Relaxed structures: Ni7Pd2

In Ni7Pd2, every Ni atom was replaced by Co, Ir or Pt. Each began in the structure of Ni7Pd2, and the atoms and the lattice relaxed within its symmetry.

Co7Pd2 (P-62m), spin-polarized, relaxed in r2SCAN:
{"group": "P-62m", "cell": {"a": 7.007, "c": 2.527}, "sites": [["Co", "1a", 0, 0, 0], ["Co", "3f", 0, 0.3472, 0], ["Co", "3g", 0, 0.7088, 0.5], ["Pd", "2d", "1/3", "2/3", 0.5]]}

Ir7Pd2 (P-62m), relaxed in r2SCAN:
{"group": "P-62m", "cell": {"a": 7.467, "c": 2.699}, "sites": [["Ir", "1a", 0, 0, 0], ["Ir", "3f", 0, 0.3564, 0], ["Ir", "3g", 0, 0.7012, 0.5], ["Pd", "2d", "1/3", "2/3", 0.5]]}

Pt7Pd2 (P-62m), unstable to distortion according to a learned potential, relaxed in r2SCAN:
{"group": "P-62m", "cell": {"a": 7.694, "c": 2.697}, "sites": [["Pd", "2d", "1/3", "2/3", 0.5], ["Pt", "1a", 0, 0, 0], ["Pt", "3f", 0, 0.3569, 0], ["Pt", "3g", 0, 0.6871, 0.5]]}

Pt7Pd2 (P-62m), unstable to distortion according to a learned potential, relaxed in HSE06:
{"group": "P-62m", "cell": {"a": 7.668, "c": 2.691}, "sites": [["Pd", "2d", "1/3", "2/3", 0.5], ["Pt", "1a", 0, 0, 0], ["Pt", "3f", 0, 0.3539, 0], ["Pt", "3g", 0, 0.685, 0.5]]}

Ir7Pd2 (P-62m), held on the lattice of Ni7Pd2, relaxed in PBEsol:
{"group": "P-62m", "cell": {"a": 6.923, "c": 2.522}, "sites": [["Ir", "1a", 0, 0, 0], ["Ir", "3f", 0, 0.3605, 0], ["Ir", "3g", 0, 0.6963, 0.5], ["Pd", "2d", "1/3", "2/3", 0.5]]}

Ir7Pd2 (P-62m), held on the lattice of Ni7Pd2, relaxed in r2SCAN:
{"group": "P-62m", "cell": {"a": 6.966, "c": 2.536}, "sites": [["Ir", "1a", 0, 0, 0], ["Ir", "3f", 0, 0.3603, 0], ["Ir", "3g", 0, 0.6965, 0.5], ["Pd", "2d", "1/3", "2/3", 0.5]]}
